Computed properties of In4Al2P3As3 (R3)

The starting structure is that of InAs (P6_3mc), with 1/3 of the In replaced by Al and 1/2 of the As replaced by P in one ordered arrangement.

Method
VASP relaxed the cell in r2SCAN, with PBE PAW potentials (Al, P, As, In_d), a 450 eV cutoff, Gaussian smearing of 0.1 eV. That geometry also served for the hybrid HSE06 (VASP). A copy was also relaxed with PBEsol (VASP).

Computing times, on virtual CPUs of a shared Intel Xeon server
Method | k-points | One run
r2SCAN (VASP) | 6×6×6 | not given
r2SCAN (GPAW) | 6×6×6 | 10 min on 8 CPUs
PBEsol (VASP) | 6×6×6 | not given
TPSS (VASP) | 6×6×6 | not given
MS0 (VASP) | 6×6×6 | not given
PBE0 (VASP) | 3×3×3 | not given
HSE06 (VASP) | 6×6×6 | not given
One run is the wall time to compute the 12-atom cell from scratch, at fixed geometry with those k-points, plus any analysis of its bands, orbitals and charges, which differs between methods. HSE06 (VASP) takes its exact exchange from every second k-point along each axis.

The formation energy's elemental references include orthorhombic P.

Structure
data_In4Al2P3As3
_symmetry_space_group_name_H-M 'R3'
_symmetry_Int_Tables_number 146
_cell_length_a 7.145
_cell_length_b 7.145
_cell_length_c 20.442
_cell_angle_alpha 90
_cell_angle_beta 90
_cell_angle_gamma 120
loop_
_atom_site_label
_atom_site_fract_x
_atom_site_fract_y
_atom_site_fract_z
Al1 0 0 0.166
Al2 0 0 0.8289
P1 0.3306 0.3135 0.1286
As1 0 0 0.6255
As2 0 0 0.2875
As3 0 0 0.9495
In1 0 0 0.4979
In2 0.327 0.3284 0.0032

Properties
Band gap (eV): r2SCAN gives 1.08, HSE06 gives 1.35, PBEsol gives 0.56
Formation energy (eV/atom): r2SCAN gives −0.449, PBEsol gives −0.270
Volume per atom (Å³): r2SCAN gives 25.10, PBEsol gives 24.89
Harmonic-mean electron mass (m_e): r2SCAN gives 0.105, PBEsol gives 0.067

In r2SCAN the gap is direct; the valence edge is mainly As p; the conduction edge is mainly P s and In s. PBE0 typically makes a semiconductor's gap 0.5 eV too wide. The hybrid PBE0 in the program VASP disagrees on the band gap, giving 1.97 eV. The tight-binding model GFN1-xTB has no result, as it failed a test of convergence.

Stability
At 0 K, the machine-learned potential PET-OMAD-S finds no imaginary vibration at the zone centre.